Relaxed structures: YCu5

One point defect at a time was put into YCu5: Cu vacancy (8-fold site); Y vacancy. The perfect cell has 36 atoms. Its lattice was held, and the atoms relaxed.

YCu5 (P6/mmm), relaxed in r2SCAN (VASP):
{"group": "P6/mmm", "cell": {"a": 5.008, "c": 4.029}, "sites": [["Cu", "2c", "1/3", "2/3", 0], ["Cu", "3g", 0, 0.5, 0.5], ["Y", "1a", 0, 0, 0]]}

A neutral Cu vacancy (8-fold site) in YCu5 (P6/mmm), 36-atom cell, relaxed in r2SCAN (VASP):
{"group": "Cmmm", "cell": {"a": 8.675, "b": 15.025, "c": 8.058}, "sites": [["Cu", "2b", 0, 0.5, 0], ["Cu", "4e", 0.25, 0.25, 0], ["Cu", "4f", 0.25, 0.25, 0.5], ["Cu", "4i", 0, 0.1664, 0], ["Cu", "4j", 0, 0.1683, 0.5], ["Cu", "8o", 0.1644, 0.5, 0.253], ["Cu", "8p", 0.249, 0.4167, 0], ["Cu", "8q", 0.2498, 0.418, 0.5], ["Cu", "16r", 0.1674, 0.1662, 0.2506], ["Y", "4k", 0, 0, 0.2493], ["Y", "8n", 0, 0.3327, 0.2496]]}

A neutral Cu vacancy (8-fold site) in YCu5 (P6/mmm), 36-atom cell, relaxed in PBEsol (GPAW):
{"group": "Cmmm", "cell": {"a": 8.618, "b": 14.926, "c": 8.06}, "sites": [["Cu", "2b", 0, 0.5, 0], ["Cu", "4e", 0.25, 0.25, 0], ["Cu", "4f", 0.25, 0.25, 0.5], ["Cu", "4i", 0, 0.166, 0], ["Cu", "4j", 0, 0.1674, 0.5], ["Cu", "8o", 0.1634, 0.5, 0.253], ["Cu", "8p", 0.2489, 0.4168, 0], ["Cu", "8q", 0.2473, 0.4178, 0.5], ["Cu", "16r", 0.1674, 0.166, 0.2506], ["Y", "4k", 0, 0, 0.2496], ["Y", "8n", 0, 0.3324, 0.2494]]}

A neutral Y vacancy in YCu5 (P6/mmm), 36-atom cell, relaxed in r2SCAN (VASP):
{"group": "P6/mmm", "cell": {"a": 8.675, "c": 8.058}, "sites": [["Cu", "6i", 0, 0.5, 0.2412], ["Cu", "6j", 0, 0.3085, 0], ["Cu", "6k", 0, 0.3356, 0.5], ["Cu", "12o", 0.1698, 0.3396, 0.2534], ["Y", "1b", 0, 0, 0.5], ["Y", "2c", "1/3", "2/3", 0], ["Y", "2d", "1/3", "2/3", 0.5]]}

A neutral Y vacancy in YCu5 (P6/mmm), 36-atom cell, relaxed in PBEsol (GPAW):
{"group": "P6/mmm", "cell": {"a": 8.618, "c": 8.06}, "sites": [["Cu", "6i", 0, 0.5, 0.2406], ["Cu", "6j", 0, 0.3095, 0], ["Cu", "6k", 0, 0.3363, 0.5], ["Cu", "12o", 0.1695, 0.339, 0.2537], ["Y", "1b", 0, 0, 0.5], ["Y", "2c", "1/3", "2/3", 0], ["Y", "2d", "1/3", "2/3", 0.5]]}
